Crystal record: NiAg5 (Cmmm)

This crystal was derived from PdAg5 (Cmmm) by replacing Pd by Ni.

r2SCAN: meta-GGA DFT (VASP), gave the structure
PBEsol: plane-wave DFT (VASP), relaxed for itself
PET-OMat-S: machine-learned potential, relaxed for itself

Computing times, on virtual CPUs of a shared Intel Xeon server
Method | k-points | One run
r2SCAN (VASP) | 11×11×10 | not given
r2SCAN (GPAW) | 11×11×10 | 9.6 min on 8 CPUs
PBEsol (VASP) | 11×11×10 | not given
PET-OMat-S | n/a | under 1 s on 1 CPU
PBEsol+DMFT (w2dynamics) | 8×10×10 | not given
One run is the wall time to compute the 6-atom cell from scratch, at fixed geometry with those k-points, plus any analysis of its bands, orbitals and charges, which differs between methods. DMFT's k-points and times are for primitive cells, which can have fewer atoms, and one run covers its bands and all the iterations of its loop.

The properties listed below are for a state with no moment on Ni. The density of states is a broadened average over interpolated bands, and can be 20% or more from the value at the Fermi level itself.

The crystal is orthorhombic (Cmmm). Its primitive cell in fractional coordinates:
a, b, c = 6.318, 6.318, 3.991 Å; α, β, γ = 90°, 90°, 142.61°
Ni 0 0 0
Ag 0.5 0.5 0.5
Ag 0.6623 0.3377 0
Ag 0.3377 0.6623 0
Ag 0.839 0.161 0.5
Ag 0.161 0.839 0.5

Formation energy (eV/atom): r2SCAN gives 0.137, PBEsol gives 0.114, PET-OMat-S gives 0.109
Volume per atom (Å³): r2SCAN gives 16.12, PBEsol gives 15.56, PET-OMat-S gives 16.58
Bulk modulus (GPa): PET-OMat-S gives 100
Density of states at E_F (states/eV per atom): r2SCAN gives 0.35, PBEsol gives 0.37

It has no band gap in r2SCAN. Dynamical mean-field theory (PBEsol+DMFT in w2dynamics; U = 8.5 eV and J = 0.93 eV on Ni d) describes the paramagnet at 600 K. Such results depend on U and J. The paramagnet is a Fermi liquid. It has a mass enhancement of 2.0 and no large unscreened d moment.

At 0 K, PET-OMat-S finds no imaginary vibration in a supercell of 48 atoms. In r2SCAN it is unstable against its elements.